Relaxed structures: Hf2Pt3Se5Te5

One point defect at a time was put into Hf2Pt3Se5Te5: Te vacancy (site 2 of 5); Li interstitial. The perfect cell has 30 atoms. Its lattice was held, and the atoms relaxed.

Hf2Pt3Se5Te5 (P1), relaxed in r2SCAN+D3(BJ):
30
Lattice="-0.0389 -3.8112 -6.3319 0.0389 -3.8112 6.3319 -16.103 1.9056 -0.0885" pbc="T T T"
Pt -16.133 -1.905 -6.377
Se -4.326 -3.811 -5.049
Te -14.198 -1.905 -4.396
Te -8.418 -3.811 -1.975
Te -11.899 -1.905 -1.638
Se -15.219 -3.811 -1.499
Te -2.15 -3.811 -1.533
Se -15.219 0 -1.499
Se -5.388 -5.717 -1.373
Se -5.388 -1.906 -1.373
Hf -9.355 -5.716 -0.078
Pt -3.259 -5.717 -0.073
Pt -6.434 -3.811 -0.086
Hf -9.355 -1.905 -0.078
Pt -3.259 -1.906 -0.073
Pt -6.434 0 -0.086
Pt -16.094 -1.905 -0.045
Hf -13.163 -3.812 0.075
Hf -13.163 -0.001 0.075
Se -1.134 -5.716 1.26
Se -4.288 -3.811 1.283
Se -1.134 -1.905 1.26
Se -7.24 -5.717 1.411
Se -7.24 -1.905 1.411
Te -10.626 -3.812 1.627
Te -10.626 0 1.627
Te -14.159 -1.905 1.936
Te -8.379 -3.811 4.357
Te -11.86 -1.905 4.694
Te -2.111 -3.811 4.799

Hf2Pt3Se5Te5 (P1), relaxed in rVV10:
30
Lattice="0.0074 -3.8739 -6.3187 -0.0075 -3.8739 6.3186 -16.378 1.9367 0.0315" pbc="T T T"
Pt -16.334 -1.937 -6.269
Se -4.33 -3.874 -4.944
Te -14.351 -1.937 -4.242
Te -8.595 -3.874 -1.963
Te -2.216 -3.874 -1.569
Se -15.501 -3.874 -1.486
Te -12.082 -1.937 -1.525
Se -15.501 0 -1.486
Se -5.51 -5.811 -1.329
Se -5.51 -1.938 -1.329
Hf -9.42 -5.811 -0.001
Pt -3.315 -5.811 -0.04
Pt -6.579 -3.874 0.001
Pt -16.341 -1.937 0.05
Hf -9.42 -1.937 -0.001
Pt -3.315 -1.937 -0.04
Pt -6.579 0 0.001
Hf -13.474 -3.874 0.145
Hf -13.474 0 0.145
Se -1.124 -5.81 1.283
Se -1.124 -1.936 1.283
Se -4.338 -3.874 1.375
Se -7.351 -5.811 1.571
Se -7.351 -1.937 1.571
Te -10.821 -3.874 1.664
Te -10.821 0 1.664
Te -14.358 -1.937 2.077
Te -8.603 -3.874 4.356
Te -2.224 -3.874 4.749
Te -12.089 -1.937 4.794

Hf2Pt3Se5Te5 (started in P1), relaxed in r2SCAN+rVV10:
{"group": "Cm", "cell": {"a": 32.205, "b": 3.809, "c": 6.37, "beta": 90.77}, "sites": [["Hf", "2a", 0.0912, 0.5, 0.9763], ["Hf", "2a", 0.2096, 0, 0.0045], ["Pt", "2a", 0.0004, 0, 0.993], ["Pt", "2a", 0.3002, 0.5, 0.0082], ["Pt", "2a", 0.3989, 0, 0.0088], ["Se", "2a", 0.0279, 0.5, 0.2223], ["Se", "2a", 0.2749, 0, 0.7721], ["Se", "2a", 0.333, 0, 0.2112], ["Se", "2a", 0.3665, 0.5, 0.7951], ["Se", "2a", 0.4645, 0, 0.801], ["Te", "2a", 0.0599, 0, 0.6827], ["Te", "2a", 0.1309, 0, 0.2473], ["Te", "2a", 0.1697, 0.5, 0.7347], ["Te", "2a", 0.2391, 0.5, 0.3038], ["Te", "2a", 0.4337, 0.5, 0.2389]]}

A neutral Te vacancy (site 2 of 5) in Hf2Pt3Se5Te5 (P1), 30-atom cell, relaxed in r2SCAN+D3(BJ):
29
Lattice="-0.0389 -3.8112 -6.3319 0.0389 -3.8112 6.3319 -16.103 1.9056 -0.0885" pbc="T T T"
Se -4.182 -3.813 -4.954
Te -14.164 -1.89 -4.513
Te -8.424 -3.807 -1.933
Te -11.74 -1.871 -1.663
Se -15.172 -3.818 -1.56
Te -2.226 -3.815 -1.581
Se -15.228 0.006 -1.594
Se -5.562 -5.789 -1.263
Se -5.56 -1.835 -1.263
Pt -3.325 -5.726 -0.091
Pt -16.1 -1.906 -0.13
Pt -3.322 -1.897 -0.093
Hf -9.251 -5.705 0.006
Hf -13.066 -3.811 -0.028
Pt -6.507 -3.812 0.016
Hf -9.252 -1.906 0.005
Hf -13.173 -0.006 -0.014
Pt -6.634 -0.001 0.089
Se -1.141 -5.705 1.166
Se -1.142 -1.917 1.166
Se -4.31 -3.811 1.285
Se -7.247 -5.705 1.582
Se -7.25 -1.919 1.582
Te -10.615 0.003 1.591
Te -10.5 -3.807 1.65
Te -14.109 -1.926 1.825
Te -11.691 -1.944 4.679
Te -2.179 -3.809 4.778
Pt 0.03 -3.811 6.294

A neutral Te vacancy (site 2 of 5) in Hf2Pt3Se5Te5 (P1), 30-atom cell, relaxed in rVV10:
29
Lattice="0.0074 -3.8739 -6.3187 -0.0075 -3.8739 6.3186 -16.378 1.9367 0.0315" pbc="T T T"
Se -4.162 -3.875 -4.845
Te -14.32 -1.92 -4.367
Te -8.618 -3.871 -1.914
Te -2.295 -3.878 -1.625
Te -11.937 -1.893 -1.566
Se -15.511 0.005 -1.585
Se -15.424 -3.88 -1.525
Se -5.689 -5.888 -1.228
Se -5.688 -1.858 -1.228
Pt -3.382 -5.821 -0.065
Pt -3.378 -1.927 -0.067
Hf -13.32 -3.87 0.044
Pt -16.345 -1.936 -0.036
Hf -9.364 -5.786 0.095
Pt -6.654 -3.873 0.094
Hf -9.371 -1.96 0.097
Hf -13.49 -0.006 0.054
Pt -6.774 0.001 0.163
Se -1.134 -5.796 1.18
Se -1.137 -1.951 1.183
Se -4.364 -3.872 1.361
Te -10.81 0.001 1.637
Se -7.362 -5.798 1.723
Te -10.673 -3.873 1.749
Se -7.367 -1.948 1.72
Te -14.303 -1.96 1.961
Te -2.287 -3.87 4.723
Te -11.934 -1.988 4.766
Pt -16.371 -1.938 6.285

A neutral Li interstitial in Hf2Pt3Se5Te5 (P1), 30-atom cell, relaxed in r2SCAN+D3(BJ):
31
Lattice="-0.0389 -3.8112 -6.3319 0.0389 -3.8112 6.3319 -16.103 1.9056 -0.0885" pbc="T T T"
Pt -16.093 -1.887 -6.356
Se -4.338 -3.799 -5.04
Te -14.172 -1.91 -4.36
Te -8.415 -3.814 -2.004
Te -11.882 -1.912 -1.612
Se -15.205 -3.811 -1.519
Te -2.134 -3.785 -1.534
Se -15.187 -0.001 -1.47
Se -5.357 -5.717 -1.359
Se -5.396 -1.906 -1.383
Hf -9.335 -5.716 -0.088
Pt -3.203 -5.717 -0.051
Pt -6.457 -3.787 -0.091
Hf -9.309 -1.904 -0.099
Pt -3.275 -1.905 -0.071
Pt -6.462 -0.026 -0.093
Pt -16.056 -1.924 -0.025
Hf -13.196 -3.812 0.094
Hf -13.144 0 0.097
Se -1.099 -5.717 1.28
Se -4.297 -3.824 1.294
Se -1.127 -1.906 1.27
Se -7.246 -5.716 1.406
Se -7.244 -1.908 1.439
Te -10.621 -3.805 1.605
Te -10.599 -0.005 1.622
Te -14.138 -1.902 1.97
Li -3.6 -1.905 2.915
Te -8.384 -3.807 4.325
Te -11.853 -1.9 4.712
Te -2.093 -3.836 4.8

A neutral Li interstitial in Hf2Pt3Se5Te5 (P1), 30-atom cell, relaxed in rVV10:
31
Lattice="0.0074 -3.8739 -6.3187 -0.0075 -3.8739 6.3186 -16.378 1.9367 0.0315" pbc="T T T"
Pt -16.282 -1.923 -6.24
Se -4.35 -3.848 -4.944
Te -14.314 -1.939 -4.197
Te -8.6 -3.877 -2.005
Te -2.178 -3.84 -1.561
Se -15.475 -3.873 -1.489
Te -12.072 -1.942 -1.499
Se -15.464 0 -1.459
Se -5.487 -5.812 -1.317
Se -5.515 -1.937 -1.34
Hf -9.405 -5.811 -0.027
Pt -3.253 -5.811 -0.031
Pt -6.611 -3.85 -0.015
Hf -9.383 -1.935 -0.04
Pt -3.327 -1.937 -0.031
Pt -6.615 -0.026 -0.016
Pt -16.292 -1.951 0.078
Hf -13.488 -3.875 0.176
Hf -13.462 0 0.176
Se -1.087 -5.811 1.306
Se -1.109 -1.937 1.303
Se -4.357 -3.901 1.375
Se -7.364 -5.811 1.556
Te -10.804 -3.868 1.639
Se -7.363 -1.939 1.582
Te -10.792 -0.005 1.648
Te -14.326 -1.935 2.119
Li -3.733 -1.936 2.975
Te -8.616 -3.87 4.311
Te -2.183 -3.906 4.759
Te -12.089 -1.933 4.813

A neutral Li interstitial in Hf2Pt3Se5Te5 (P1), 30-atom cell, relaxed in r2SCAN+rVV10:
31
Lattice="-0.0447 -3.8094 -6.37 0.0447 -3.8094 6.37 -16.1022 1.9047 -0.1036" pbc="T T T"
Pt -16.094 -1.887 -6.408
Se -4.346 -3.797 -5.084
Te -14.179 -1.909 -4.405
Te -8.415 -3.811 -2.018
Te -11.883 -1.91 -1.628
Se -15.199 -3.809 -1.532
Te -2.128 -3.787 -1.534
Se -15.183 -0.001 -1.487
Se -5.356 -5.714 -1.365
Se -5.393 -1.905 -1.391
Hf -9.333 -5.714 -0.099
Pt -3.203 -5.714 -0.054
Pt -6.459 -3.786 -0.1
Hf -9.312 -1.904 -0.109
Pt -3.272 -1.905 -0.076
Pt -6.463 -0.025 -0.101
Pt -16.052 -1.923 -0.039
Hf -13.191 -3.81 0.085
Hf -13.145 0 0.087
Se -1.099 -5.714 1.282
Se -4.299 -3.822 1.287
Se -1.126 -1.905 1.271
Se -7.248 -5.714 1.401
Se -7.247 -1.906 1.431
Te -10.618 -3.804 1.602
Te -10.598 -0.004 1.617
Te -14.138 -1.902 1.964
Li -3.613 -1.904 2.927
Te -8.377 -3.806 4.349
Te -11.848 -1.9 4.735
Te -2.082 -3.831 4.837
